Relaxed structures: TaWSSe3

Biaxial strain was applied to TaWSSe3 in the (0001) plane. Positive strain is tensile. The atoms and the rest of the lattice relaxed, so that the only stress is the imposed one.

TaWSSe3 (P3m1), -0.75% biaxial strain in the (0001) plane, relaxed in PBE+D3(BJ) (VASP):
{"group": "P3m1", "cell": {"a": 3.299, "c": 12.542}, "sites": [["S", "1b", "1/3", "2/3", 0.8813], ["Se", "1b", "1/3", "2/3", 0.6191], ["Se", "1c", "2/3", "1/3", 0.1133], ["Se", "1c", "2/3", "1/3", 0.381], ["Ta", "1c", "2/3", "1/3", 0.7582], ["W", "1b", "1/3", "2/3", 0.2472]]}

TaWSSe3 (P3m1), +0.75% biaxial strain in the (0001) plane, relaxed in PBE+D3(BJ) (VASP):
{"group": "P3m1", "cell": {"a": 3.349, "c": 12.49}, "sites": [["S", "1b", "1/3", "2/3", 0.8803], ["Se", "1b", "1/3", "2/3", 0.6198], ["Se", "1c", "2/3", "1/3", 0.1144], ["Se", "1c", "2/3", "1/3", 0.3801], ["Ta", "1c", "2/3", "1/3", 0.7582], ["W", "1b", "1/3", "2/3", 0.2473]]}

TaWSSe3 (P3m1), +1.5% biaxial strain in the (0001) plane, relaxed in PBE+D3(BJ) (VASP):
{"group": "P3m1", "cell": {"a": 3.374, "c": 12.465}, "sites": [["S", "1b", "1/3", "2/3", 0.8797], ["Se", "1b", "1/3", "2/3", 0.6201], ["Se", "1c", "2/3", "1/3", 0.1149], ["Se", "1c", "2/3", "1/3", 0.3797], ["Ta", "1c", "2/3", "1/3", 0.7582], ["W", "1b", "1/3", "2/3", 0.2473]]}

TaWSSe3 (P3m1), +1.5% biaxial strain in the (0001) plane, other dimensions held, relaxed in PBE+D3(BJ) (VASP):
{"group": "P3m1", "cell": {"a": 3.374, "c": 12.516}, "sites": [["S", "1b", "1/3", "2/3", 0.8793], ["Se", "1b", "1/3", "2/3", 0.6206], ["Se", "1c", "2/3", "1/3", 0.1154], ["Se", "1c", "2/3", "1/3", 0.3792], ["Ta", "1c", "2/3", "1/3", 0.7582], ["W", "1b", "1/3", "2/3", 0.2473]]}
